Relaxed structures: Ba3Lu4O9

In Ba3Lu4O9, a fraction x of the Ba atoms was replaced by Sr. Every composition used one cell of 16 atoms with 3 of these sites, and the atoms and the lattice relaxed.

Ba3Lu4O9 (R3), relaxed in r2SCAN+D3(BJ) (our DFT code):
{"group": "R3", "cell": {"a": 5.98, "c": 24.792}, "sites": [["Ba", "3a", 0, 0, 0.1614], ["Ba", "3a", 0, 0, 0.5823], ["Ba", "3a", 0, 0, 0.9999], ["Lu", "3a", 0, 0, 0.2985], ["Lu", "3a", 0, 0, 0.423], ["Lu", "3a", 0, 0, 0.7371], ["Lu", "3a", 0, 0, 0.862], ["O", "9b", 0.0009, 0.5417, 0.5806], ["O", "9b", 0.0134, 0.4427, 0.0244], ["O", "9b", 0.1129, 0.7644, 0.4682]]}

Ba3Lu4O9 (R3), relaxed in mBEEF (VASP):
{"group": "R3", "cell": {"a": 6.02, "c": 24.989}, "sites": [["Ba", "3a", 0, 0, 0.0008], ["Ba", "3a", 0, 0, 0.4178], ["Ba", "3a", 0, 0, 0.8382], ["Lu", "3a", 0, 0, 0.1381], ["Lu", "3a", 0, 0, 0.2627], ["Lu", "3a", 0, 0, 0.5765], ["Lu", "3a", 0, 0, 0.7007], ["O", "9b", 0.0164, 0.5742, 0.8658], ["O", "9b", 0.104, 0.348, 0.3085], ["O", "9b", 0.1189, 0.7853, 0.7529]]}

Ba3Lu4O9 (R3), relaxed in PBEsol+D3(BJ) (SIESTA):
{"group": "R3", "cell": {"a": 5.933, "c": 24.622}, "sites": [["Ba", "3a", 0, 0, 0.4172], ["Ba", "3a", 0, 0, 0.839], ["Ba", "3a", 0, 0, 0.9997], ["Lu", "3a", 0, 0, 0.1379], ["Lu", "3a", 0, 0, 0.2629], ["Lu", "3a", 0, 0, 0.577], ["Lu", "3a", 0, 0, 0.7018], ["O", "9b", 0.015, 0.5702, 0.865], ["O", "9b", 0.1092, 0.3463, 0.3093], ["O", "9b", 0.1246, 0.79, 0.7527]]}

Ba2SrLu4O9 (R3), relaxed in r2SCAN (our DFT code):
{"group": "R3", "cell": {"a": 5.951, "c": 24.758}, "sites": [["Ba", "3a", 0, 0, 0.1592], ["Ba", "3a", 0, 0, 0.5758], ["Lu", "3a", 0, 0, 0.2995], ["Lu", "3a", 0, 0, 0.423], ["Lu", "3a", 0, 0, 0.7362], ["Lu", "3a", 0, 0, 0.8623], ["O", "9b", 0.0012, 0.548, 0.5818], ["O", "9b", 0.0174, 0.4073, 0.0267], ["O", "9b", 0.1175, 0.7698, 0.4694], ["Sr", "3a", 0, 0, 0.9936]]}

Ba2SrLu4O9 (R3), relaxed in r2SCAN+D3(BJ) (our DFT code):
{"group": "R3", "cell": {"a": 5.933, "c": 24.678}, "sites": [["Ba", "3a", 0, 0, 0.159], ["Ba", "3a", 0, 0, 0.5758], ["Lu", "3a", 0, 0, 0.2995], ["Lu", "3a", 0, 0, 0.4229], ["Lu", "3a", 0, 0, 0.7362], ["Lu", "3a", 0, 0, 0.8624], ["O", "9b", 0.0011, 0.5485, 0.5819], ["O", "9b", 0.0172, 0.4066, 0.0267], ["O", "9b", 0.1171, 0.7697, 0.4694], ["Sr", "3a", 0, 0, 0.9937]]}

Ba2SrLu4O9 (R3), relaxed in mBEEF (VASP):
{"group": "R3", "cell": {"a": 5.976, "c": 24.83}, "sites": [["Ba", "3a", 0, 0, 0.422], ["Ba", "3a", 0, 0, 0.8402], ["Lu", "3a", 0, 0, 0.1382], ["Lu", "3a", 0, 0, 0.2635], ["Lu", "3a", 0, 0, 0.577], ["Lu", "3a", 0, 0, 0.7001], ["O", "9b", 0.0156, 0.5716, 0.8648], ["O", "9b", 0.074, 0.3506, 0.3067], ["O", "9b", 0.1141, 0.779, 0.7515], ["Sr", "3a", 0, 0, 0.0064]]}

Ba2SrLu4O9 (R3), relaxed in PBEsol+D3(BJ) (SIESTA):
{"group": "R3", "cell": {"a": 5.889, "c": 24.526}, "sites": [["Ba", "3a", 0, 0, 0.4248], ["Ba", "3a", 0, 0, 0.8411], ["Lu", "3a", 0, 0, 0.1375], ["Lu", "3a", 0, 0, 0.2638], ["Lu", "3a", 0, 0, 0.5771], ["Lu", "3a", 0, 0, 0.7005], ["O", "9b", 0.0135, 0.5631, 0.8635], ["O", "9b", 0.0728, 0.3505, 0.3068], ["O", "9b", 0.1196, 0.7854, 0.7516], ["Sr", "3a", 0, 0, 0.006]]}

BaSr2Lu4O9 (R3), relaxed in r2SCAN (our DFT code):
{"group": "R3", "cell": {"a": 5.906, "c": 24.697}, "sites": [["Ba", "3a", 0, 0, 0.4177], ["Lu", "3a", 0, 0, 0.1392], ["Lu", "3a", 0, 0, 0.2638], ["Lu", "3a", 0, 0, 0.5761], ["Lu", "3a", 0, 0, 0.7003], ["O", "9b", 0.0174, 0.6043, 0.8661], ["O", "9b", 0.0789, 0.3488, 0.3081], ["O", "9b", 0.1305, 0.7958, 0.7527], ["Sr", "3a", 0, 0, 0.0051], ["Sr", "3a", 0, 0, 0.834]]}

BaSr2Lu4O9 (R3), relaxed in r2SCAN+D3(BJ) (our DFT code):
{"group": "R3", "cell": {"a": 5.888, "c": 24.619}, "sites": [["Ba", "3a", 0, 0, 0.4179], ["Lu", "3a", 0, 0, 0.1392], ["Lu", "3a", 0, 0, 0.2638], ["Lu", "3a", 0, 0, 0.5761], ["Lu", "3a", 0, 0, 0.7003], ["O", "9b", 0.0172, 0.6046, 0.866], ["O", "9b", 0.0784, 0.3487, 0.3081], ["O", "9b", 0.1302, 0.7955, 0.7527], ["Sr", "3a", 0, 0, 0.005], ["Sr", "3a", 0, 0, 0.8341]]}

Sr3Lu4O9 (R3), relaxed in r2SCAN+D3(BJ) (our DFT code):
{"group": "R3", "cell": {"a": 5.844, "c": 24.629}, "sites": [["Lu", "3a", 0, 0, 0.2978], ["Lu", "3a", 0, 0, 0.4233], ["Lu", "3a", 0, 0, 0.7368], ["Lu", "3a", 0, 0, 0.8616], ["O", "9b", 0.0051, 0.5846, 0.581], ["O", "9b", 0.0115, 0.4151, 0.0222], ["O", "9b", 0.0746, 0.7197, 0.4647], ["Sr", "3a", 0, 0, 0.1663], ["Sr", "3a", 0, 0, 0.5981], ["Sr", "3a", 0, 0, 0.9961]]}

Sr3Lu4O9 (R3), relaxed in mBEEF (VASP):
{"group": "R3", "cell": {"a": 5.888, "c": 24.843}, "sites": [["Lu", "3a", 0, 0, 0.2981], ["Lu", "3a", 0, 0, 0.4229], ["Lu", "3a", 0, 0, 0.737], ["Lu", "3a", 0, 0, 0.8615], ["O", "9b", 0.0047, 0.5851, 0.5809], ["O", "9b", 0.0124, 0.4142, 0.0226], ["O", "9b", 0.0755, 0.7209, 0.4645], ["Sr", "3a", 0, 0, 0.1662], ["Sr", "3a", 0, 0, 0.5978], ["Sr", "3a", 0, 0, 0.9957]]}

Sr3Lu4O9 (R3), relaxed in PBEsol+D3(BJ) (SIESTA):
{"group": "R3", "cell": {"a": 5.806, "c": 24.49}, "sites": [["Lu", "3a", 0, 0, 0.1384], ["Lu", "3a", 0, 0, 0.2633], ["Lu", "3a", 0, 0, 0.5766], ["Lu", "3a", 0, 0, 0.7024], ["O", "9b", 0.0218, 0.6138, 0.8684], ["O", "9b", 0.0824, 0.3445, 0.3114], ["O", "9b", 0.0871, 0.7485, 0.7524], ["Sr", "3a", 0, 0, 0.0037], ["Sr", "3a", 0, 0, 0.4017], ["Sr", "3a", 0, 0, 0.8339]]}
